Relaxed structures: C

Biaxial strain was applied to pure C in the (0001) plane. Positive strain is tensile. The atoms and the rest of the lattice relaxed, so that the only stress is the imposed one.

C (R-3m), -0.8% biaxial strain in the (0001) plane, relaxed in r2SCAN+rVV10 (VASP):
{"group": "R-3m", "cell": {"a": 2.438, "c": 10.008}, "sites": [["C", "6c", 0, 0, 0.1667]]}

C (R-3m), -0.8% biaxial strain in the (0001) plane, relaxed in rev-vdW-DF2 (Quantum ESPRESSO):
{"group": "R-3m", "cell": {"a": 2.448, "c": 9.934}, "sites": [["C", "6c", 0, 0, 0.1666]]}

C (R-3m), -0.8% biaxial strain in the (0001) plane, relaxed in LDA (GPAW):
{"group": "R-3m", "cell": {"a": 2.427, "c": 9.982}, "sites": [["C", "6c", 0, 0, 0.1666]]}

C (R-3m), -0.8% biaxial strain in the (0001) plane, relaxed in SCAN+rVV10 (VASP):
{"group": "R-3m", "cell": {"a": 2.433, "c": 10.033}, "sites": [["C", "6c", 0, 0, 0.3334]]}

C (R-3m), -1.6% biaxial strain in the (0001) plane, relaxed in r2SCAN+rVV10 (VASP):
{"group": "R-3m", "cell": {"a": 2.418, "c": 9.986}, "sites": [["C", "6c", 0, 0, 0.3333]]}

C (R-3m), -1.6% biaxial strain in the (0001) plane, relaxed in rev-vdW-DF2 (Quantum ESPRESSO):
{"group": "R-3m", "cell": {"a": 2.429, "c": 9.918}, "sites": [["C", "6c", 0, 0, 0.3334]]}

C (R-3m), -1.6% biaxial strain in the (0001) plane, relaxed in LDA (GPAW):
{"group": "R-3m", "cell": {"a": 2.407, "c": 9.966}, "sites": [["C", "6c", 0, 0, 0.1666]]}

C (R-3m), -1.6% biaxial strain in the (0001) plane, relaxed in SCAN+rVV10 (VASP):
{"group": "R-3m", "cell": {"a": 2.414, "c": 10.012}, "sites": [["C", "6c", 0, 0, 0.1666]]}

C (R-3m), -2.4% biaxial strain in the (0001) plane, relaxed in r2SCAN+rVV10 (VASP):
{"group": "R-3m", "cell": {"a": 2.398, "c": 9.966}, "sites": [["C", "6c", 0, 0, 0.1667]]}

C (R-3m), -2.4% biaxial strain in the (0001) plane, relaxed in rev-vdW-DF2 (Quantum ESPRESSO):
{"group": "R-3m", "cell": {"a": 2.409, "c": 9.901}, "sites": [["C", "6c", 0, 0, 0.3334]]}

C (R-3m), -2.4% biaxial strain in the (0001) plane, relaxed in LDA (GPAW):
{"group": "R-3m", "cell": {"a": 2.387, "c": 9.948}, "sites": [["C", "6c", 0, 0, 0.1666]]}

C (R-3m), -2.4% biaxial strain in the (0001) plane, relaxed in SCAN+rVV10 (VASP):
{"group": "R-3m", "cell": {"a": 2.394, "c": 9.991}, "sites": [["C", "6c", 0, 0, 0.3334]]}

C (R-3m), -2.4% biaxial strain in the (0001) plane, other dimensions held, relaxed in r2SCAN+rVV10 (VASP):
{"group": "R-3m", "cell": {"a": 2.398, "c": 10.022}, "sites": [["C", "6c", 0, 0, 0.1667]]}

C (R-3m), -2.4% biaxial strain in the (0001) plane, other dimensions held, relaxed in rev-vdW-DF2 (Quantum ESPRESSO):
{"group": "R-3m", "cell": {"a": 2.409, "c": 9.954}, "sites": [["C", "6c", 0, 0, 0.3334]]}

C (R-3m), -2.4% biaxial strain in the (0001) plane, other dimensions held, relaxed in LDA (GPAW):
{"group": "R-3m", "cell": {"a": 2.387, "c": 10.001}, "sites": [["C", "6c", 0, 0, 0.1666]]}

C (R-3m), -2.4% biaxial strain in the (0001) plane, other dimensions held, relaxed in SCAN+rVV10 (VASP):
{"group": "R-3m", "cell": {"a": 2.394, "c": 10.051}, "sites": [["C", "6c", 0, 0, 0.3334]]}
